Tetragonal Sc2Pt9Ga from first principles

Sc2Pt9Ga was derived from Sc2Ni9Ga (P4/mmm) by replacing Ni by Co, then replacing Co by Pt.

Method
The DFT code relaxed the cell in r2SCAN, with the DFT code's soft PAW datasets, plane waves to 500 eV, Gaussian smearing of 0.1 eV. A copy was also relaxed with the hybrid HSE06, PBEsol and the machine-learned potential MACE-MPA-0.

Computing times, on virtual CPUs of a shared AMD EPYC server
Method | k-points | One run
r2SCAN | 9×9×3 | 65 s on 1 CPU
PBEsol | 9×9×3 | 43 s on 1 CPU
r2SCAN (second run) | 9×9×3 | 43 s on 1 CPU
HSE06 | 9×9×3 | 39 s on 12 CPUs
HISS | 9×9×3 | 47 s on 12 CPUs
MACE-MPA-0 | n/a | under 1 s on 1 CPU
One run is the wall time to compute the 12-atom cell from scratch, at fixed geometry with those k-points, plus any analysis of its bands, orbitals and charges, which differs between methods.

HSE06 tends to make a metal's bands too wide and its moments too large, so a GGA is often nearer to measurement. The density of states is a broadened average over interpolated bands, and can be 20% or more from the value at the Fermi level itself.

Structure
{"space_group": "P4/mmm (No. 123)", "abc_angstrom": [3.958, 3.958, 11.846], "angles": [90, 90, 90], "sites": [["Sc", "2g", 0, 0, 0.3309], ["Pt", "1c", 0.5, 0.5, 0], ["Pt", "2e", 0, 0.5, 0.5], ["Pt", "2h", 0.5, 0.5, 0.3306], ["Pt", "4i", 0, 0.5, 0.1626], ["Ga", "1a", 0, 0, 0]]}

Properties
Property | r2SCAN | HSE06 | PBEsol | MACE-MPA-0
Formation energy (eV/atom) | −0.912 | −1.013 | −0.868 | −0.858
Volume per atom (Å³) | 15.47 | 15.38 | 15.19 | 15.95
Bulk modulus (GPa) | 226 | 226 | 235 | 198
Density of states within 0.4 eV of E_F (states/eV per atom) | 0.58 | 0.50 | 0.58 | n/a
Shear modulus (GPa) | 91 | 87 | 98 | 76
Debye temperature from elasticity (K) | 308 | 302 | 319 | 283
Highest phonon at Γ (cm⁻¹) | n/a | 257 | 265 | 243

It has no band gap in r2SCAN, and the states at the Fermi level are mainly Pt d. It has none in HSE06 or HISS either.

Stability
At 0 K, PBEsol finds no imaginary vibration at the zone centre.